Relaxed structures from a DFT study of Sb on Be's site in BeO (P63mc)

They can include metastable forms, forms that only their symmetry keeps from distorting, and reference structures, such as a clean host or a free molecule. Many lattices were held, and may come from another functional.

A supercell with the defect (35 Be, 36 O and 1 Sb atoms, charge +1), relaxed in r2SCAN:
72
Lattice="8.0785 0 0 4.0393 6.9962 0 0 0 8.7474" pbc="T T T"
Be 2.777 1.548 0.004
Be 5.305 1.548 0.004
Be 4.041 3.886 0.009
Be 6.698 3.96 0.004
Be 9.463 3.96 0.004
Be 5.434 6.149 0.004
Be 10.727 6.149 0.004
Be 8.08 6.218 0.005
Sb 8.081 1.554 0.084
O 4.041 3.886 1.648
O 2.676 1.543 1.659
O 5.406 1.543 1.659
O 6.752 3.875 1.659
O 9.409 3.875 1.659
O 5.387 6.239 1.659
O 8.081 6.218 1.651
O 10.774 6.239 1.659
Be 4.038 0.77 2.197
O 8.08 1.553 2.226
Be 2.691 3.111 2.195
Be 5.385 3.111 2.195
Be 4.038 5.444 2.195
Be 6.739 5.448 2.197
Be 9.416 5.448 2.197
Be 1.398 0.748 2.362
Be 6.678 0.748 2.362
Be 8.077 3.172 2.362
O 4.038 0.777 3.83
O 2.694 3.113 3.831
O 5.382 3.112 3.831
O 4.038 5.441 3.831
O 6.732 5.444 3.83
O 9.422 5.444 3.83
O 1.403 0.745 3.965
O 6.672 0.745 3.965
O 8.077 3.178 3.965
Be 8.08 1.554 4.338
Be 2.731 1.566 4.392
Be 5.351 1.566 4.392
Be 4.041 3.886 4.369
Be 6.705 3.911 4.392
Be 9.456 3.911 4.392
Be 5.395 6.18 4.392
Be 8.08 6.218 4.373
Be 10.766 6.18 4.392
O 2.728 1.575 6.011
O 5.354 1.575 6.011
O 4.041 3.886 6.031
O 6.699 3.903 6.011
O 9.463 3.904 6.011
O 5.386 6.178 6.011
O 8.081 6.218 6.032
O 10.776 6.178 6.011
O 8.081 1.554 6.093
Be 1.41 0.741 6.429
Be 6.666 0.741 6.43
Be 8.077 3.186 6.429
Be 4.038 0.781 6.557
Be 2.702 3.117 6.552
Be 5.374 3.117 6.552
Be 4.038 5.431 6.552
Be 6.729 5.442 6.557
Be 9.426 5.442 6.557
O 1.599 0.632 8.052
O 6.478 0.633 8.053
O 8.077 3.404 8.052
O 4.038 0.778 8.221
O 2.683 3.106 8.224
O 5.393 3.106 8.224
O 6.732 5.444 8.221
O 9.422 5.444 8.22
O 4.038 5.453 8.224

A supercell with the defect (95 Be, 96 O and 1 Sb atoms, charge +1), relaxed in r2SCAN:
192
Lattice="10.7714 0 0 5.3857 9.3283 0 0 0 13.1211" pbc="T T T"
Be 5.386 1.56 0.009
Sb 10.772 1.555 0.033
Be 4.049 3.892 0.004
Be 6.723 3.892 0.004
Be 5.386 6.208 0.004
Be 8.074 6.216 0.01
Be 10.771 6.239 0
Be 13.469 6.216 0.009
Be 9.442 8.541 0
Be 12.1 8.541 0
O 2.68 1.545 1.656
O 8.091 1.545 1.656
O 5.386 1.557 1.661
O 4.034 3.884 1.654
O 6.737 3.883 1.654
O 9.439 3.881 1.657
O 12.103 3.881 1.656
O 5.386 6.225 1.654
O 8.076 6.217 1.662
O 10.771 6.219 1.655
O 13.466 6.217 1.661
O 6.734 8.566 1.657
O 9.425 8.551 1.655
O 12.118 8.551 1.655
O 14.809 8.567 1.656
O 10.772 1.555 2.14
Be 4.05 0.772 2.204
Be 6.722 0.772 2.204
Be 2.692 3.109 2.204
Be 5.386 3.111 2.197
Be 8.08 3.109 2.204
Be 4.04 5.441 2.197
Be 6.732 5.441 2.197
Be 9.425 5.454 2.204
Be 12.118 5.454 2.204
Be 5.386 7.775 2.204
Be 8.089 7.768 2.204
Be 10.772 7.774 2.196
Be 13.455 7.768 2.204
Be 1.403 0.746 2.348
Be 9.37 0.746 2.348
Be 10.772 3.174 2.348
O 4.045 0.778 3.846
O 6.727 0.778 3.846
O 5.386 3.111 3.841
O 4.041 5.441 3.841
O 6.731 5.441 3.841
O 9.422 5.446 3.847
O 12.122 5.446 3.846
O 8.081 7.769 3.847
O 10.772 7.774 3.841
O 13.463 7.769 3.846
O 1.396 0.749 3.947
O 9.376 0.749 3.947
O 2.689 3.107 3.851
O 8.083 3.107 3.851
O 10.772 3.167 3.947
O 5.386 7.779 3.851
Be 2.717 1.557 4.423
Be 5.386 1.557 4.381
Be 8.054 1.557 4.423
Be 10.771 1.555 4.402
Be 4.042 3.888 4.379
Be 6.729 3.888 4.379
Be 9.411 3.907 4.423
Be 12.132 3.907 4.423
Be 5.386 6.215 4.379
Be 8.077 6.218 4.381
Be 10.771 6.222 4.383
Be 13.466 6.218 4.381
Be 6.742 8.529 4.423
Be 9.428 8.549 4.383
Be 12.115 8.549 4.383
Be 14.8 8.529 4.423
O 5.386 1.556 6.027
O 4.043 3.889 6.025
O 6.728 3.889 6.025
O 5.386 6.214 6.025
O 8.077 6.218 6.027
O 10.771 6.22 6.027
O 13.465 6.218 6.027
O 9.426 8.55 6.027
O 12.116 8.55 6.027
O 2.704 1.559 6.056
O 8.068 1.559 6.056
O 10.771 1.555 6.054
O 9.415 3.894 6.056
O 12.127 3.894 6.056
O 6.733 8.539 6.056
O 14.809 8.539 6.056
Be 1.349 0.776 6.57
Be 4.048 0.774 6.566
Be 6.724 0.774 6.566
Be 9.423 0.776 6.57
Be 2.705 3.117 6.569
Be 5.386 3.111 6.559
Be 8.067 3.117 6.569
Be 10.772 3.113 6.57
Be 4.041 5.441 6.559
Be 6.731 5.441 6.559
Be 9.424 5.451 6.566
Be 12.12 5.451 6.566
Be 5.386 7.76 6.569
Be 8.086 7.768 6.566
Be 10.772 7.774 6.562
Be 13.457 7.768 6.566
O 1.345 0.779 8.23
O 4.047 0.773 8.208
O 6.725 0.773 8.208
O 9.427 0.779 8.23
O 2.705 3.116 8.206
O 5.386 3.111 8.211
O 8.068 3.116 8.206
O 10.772 3.108 8.23
O 4.041 5.441 8.211
O 6.731 5.441 8.211
O 9.426 5.451 8.208
O 12.118 5.451 8.208
O 5.386 7.761 8.206
O 8.087 7.77 8.208
O 10.772 7.774 8.214
O 13.456 7.77 8.208
Be 2.713 1.563 8.718
Be 5.386 1.557 8.739
Be 8.058 1.563 8.718
Be 10.771 1.555 8.733
Be 4.046 3.891 8.743
Be 6.725 3.89 8.743
Be 9.407 3.9 8.718
Be 12.135 3.9 8.718
Be 5.386 6.211 8.743
Be 8.077 6.218 8.739
Be 10.771 6.223 8.742
Be 13.466 6.218 8.739
Be 6.735 8.529 8.718
Be 9.428 8.549 8.742
Be 12.114 8.549 8.742
Be 14.808 8.529 8.718
O 2.724 1.568 10.357
O 5.386 1.56 10.39
O 8.047 1.568 10.357
O 4.045 3.89 10.401
O 6.726 3.89 10.401
O 9.398 3.907 10.357
O 12.145 3.907 10.357
O 5.386 6.212 10.401
O 8.074 6.216 10.39
O 10.771 6.219 10.401
O 13.468 6.216 10.39
O 6.736 8.517 10.357
O 14.806 8.517 10.357
O 9.425 8.551 10.4
O 12.117 8.55 10.4
O 10.771 1.554 10.473
Be 1.434 0.727 10.812
Be 9.338 0.727 10.812
Be 10.772 3.21 10.812
Be 4.06 0.778 10.919
Be 6.712 0.778 10.919
Be 2.703 3.115 10.906
Be 5.386 3.112 10.93
Be 8.069 3.115 10.906
Be 4.042 5.441 10.93
Be 6.73 5.441 10.93
Be 9.415 5.46 10.919
Be 12.129 5.46 10.919
Be 5.386 7.762 10.906
Be 8.089 7.756 10.919
Be 10.772 7.774 10.93
Be 13.454 7.756 10.919
O 1.648 0.604 12.431
O 9.125 0.604 12.43
O 10.772 3.457 12.431
O 4.096 0.775 12.584
O 6.676 0.775 12.584
O 2.681 3.103 12.584
O 5.386 3.113 12.591
O 8.091 3.102 12.584
O 4.043 5.44 12.591
O 6.729 5.44 12.591
O 9.399 5.492 12.585
O 12.144 5.492 12.585
O 8.109 7.726 12.585
O 13.434 7.726 12.584
O 5.386 7.788 12.584
O 10.772 7.774 12.586
Be 2.814 1.543 13.119
Be 7.957 1.543 13.119
Be 9.374 3.997 13.119
Be 12.168 3.998 13.119
Be 6.802 8.452 13.119
Be 14.74 8.452 13.119

A supercell with the defect (35 Be, 36 O and 1 Sb atoms, charge +1), relaxed in HSE06 with r2SCAN's correction to the forces for the k-mesh:
72
Lattice="8.0527 0 0 4.0263 6.9738 0 0 0 8.7199" pbc="T T T"
Be 2.765 1.544 0.002
Be 5.291 1.544 0.003
Be 4.028 3.873 0.01
Be 6.677 3.944 0.003
Be 9.432 3.945 0.003
Be 5.414 6.131 0.003
Be 10.695 6.132 0.003
Be 8.054 6.198 0.005
Sb 8.056 1.549 0.099
O 4.028 3.873 1.642
O 8.055 6.198 1.645
O 2.667 1.538 1.651
O 5.39 1.538 1.652
O 6.731 3.861 1.652
O 9.378 3.861 1.652
O 5.369 6.22 1.652
O 10.74 6.22 1.652
Be 4.025 0.767 2.189
Be 2.682 3.1 2.187
Be 5.368 3.1 2.188
Be 4.025 5.427 2.188
Be 6.717 5.43 2.189
Be 9.386 5.43 2.189
O 8.055 1.548 2.264
Be 1.396 0.744 2.359
Be 6.654 0.744 2.359
Be 8.052 3.165 2.359
O 4.025 0.775 3.816
O 2.685 3.102 3.818
O 5.365 3.102 3.819
O 4.025 5.423 3.819
O 6.71 5.426 3.816
O 9.393 5.426 3.816
O 1.409 0.737 3.958
O 6.641 0.737 3.958
O 8.051 3.18 3.958
Be 8.054 1.549 4.284
Be 2.725 1.561 4.38
Be 5.331 1.561 4.381
Be 4.028 3.873 4.356
Be 6.682 3.901 4.38
Be 9.427 3.901 4.38
Be 5.379 6.158 4.38
Be 8.054 6.198 4.358
Be 10.73 6.158 4.381
O 2.721 1.571 5.994
O 5.336 1.571 5.995
O 4.028 3.873 6.012
O 6.676 3.891 5.994
O 9.434 3.892 5.994
O 5.368 6.157 5.994
O 8.055 6.198 6.011
O 10.742 6.157 5.995
O 8.055 1.549 6.065
Be 1.399 0.743 6.4
Be 6.652 0.743 6.401
Be 8.052 3.167 6.4
Be 4.025 0.777 6.536
Be 2.694 3.107 6.532
Be 5.357 3.107 6.532
Be 4.025 5.413 6.532
Be 6.708 5.425 6.536
Be 9.395 5.425 6.536
O 1.576 0.64 8.025
O 6.475 0.641 8.026
O 8.051 3.373 8.025
O 4.025 0.774 8.194
O 2.674 3.097 8.198
O 5.375 3.096 8.199
O 4.025 5.435 8.199
O 6.712 5.427 8.194
O 9.391 5.428 8.193

A supercell with the defect (35 Be, 36 O and 1 Sb atoms, charge +1), relaxed in PBEsol with r2SCAN's correction to the forces for the k-mesh:
72
Lattice="8.0834 0 0 4.0417 7.0004 0 0 0 8.7516" pbc="T T T"
Be 2.776 1.55 0.004
Be 5.311 1.55 0.005
Be 4.043 3.888 0.008
Be 6.702 3.96 0.004
Be 9.469 3.959 0.005
Be 5.434 6.155 0.005
Be 8.085 6.221 0.003
Be 10.737 6.155 0.005
Sb 8.086 1.556 0.091
O 4.044 3.888 1.648
O 2.677 1.545 1.659
O 5.41 1.545 1.659
O 6.756 3.876 1.659
O 9.415 3.876 1.66
O 5.39 6.243 1.659
O 8.086 6.221 1.65
O 10.781 6.243 1.66
Be 4.04 0.77 2.196
O 8.085 1.554 2.223
Be 2.693 3.113 2.196
Be 5.388 3.113 2.195
Be 4.04 5.446 2.196
Be 6.743 5.451 2.196
Be 9.421 5.451 2.196
Be 1.403 0.746 2.36
Be 6.677 0.746 2.361
Be 8.082 3.179 2.36
O 4.04 0.778 3.83
O 2.696 3.115 3.832
O 5.385 3.115 3.832
O 4.04 5.444 3.832
O 6.736 5.448 3.83
O 9.428 5.448 3.83
O 1.402 0.747 3.968
O 6.678 0.747 3.968
O 8.082 3.179 3.968
Be 8.085 1.554 4.348
Be 2.734 1.568 4.394
Be 5.353 1.568 4.394
Be 4.044 3.888 4.374
Be 6.707 3.914 4.394
Be 9.463 3.914 4.394
Be 5.398 6.182 4.394
Be 8.085 6.221 4.376
Be 10.773 6.182 4.394
O 2.731 1.577 6.014
O 5.357 1.577 6.015
O 4.044 3.888 6.034
O 6.701 3.905 6.014
O 9.47 3.906 6.014
O 5.388 6.18 6.014
O 8.086 6.221 6.033
O 10.783 6.18 6.015
O 8.086 1.554 6.092
Be 1.409 0.743 6.433
Be 6.672 0.743 6.433
Be 8.082 3.186 6.433
Be 4.04 0.781 6.562
Be 2.704 3.119 6.557
Be 5.377 3.119 6.557
Be 4.041 5.434 6.557
Be 6.734 5.445 6.562
Be 9.431 5.446 6.562
O 1.606 0.629 8.055
O 6.475 0.629 8.056
O 8.082 3.416 8.055
O 4.04 0.777 8.223
O 2.685 3.108 8.228
O 5.396 3.108 8.228
O 6.737 5.448 8.223
O 9.428 5.448 8.223
O 4.04 5.456 8.228
